Relaxed structures: TaNb3N4

In TaNb3N4, every N atom was replaced by C or P. Each began in the structure of TaNb3N4, and the atoms and the lattice relaxed within its symmetry.

TaNb3C4 (Cmmm), held on the lattice of TaNb3N4, relaxed in PBE (VASP):
{"group": "Cmmm", "cell": {"a": 6.243, "b": 8.839, "c": 3.13}, "sites": [["C", "4h", 0.2482, 0, 0.5], ["C", "4i", 0, 0.2491, 0], ["Nb", "2b", 0, 0.5, 0], ["Nb", "4f", 0.25, 0.25, 0.5], ["Ta", "2a", 0, 0, 0]]}
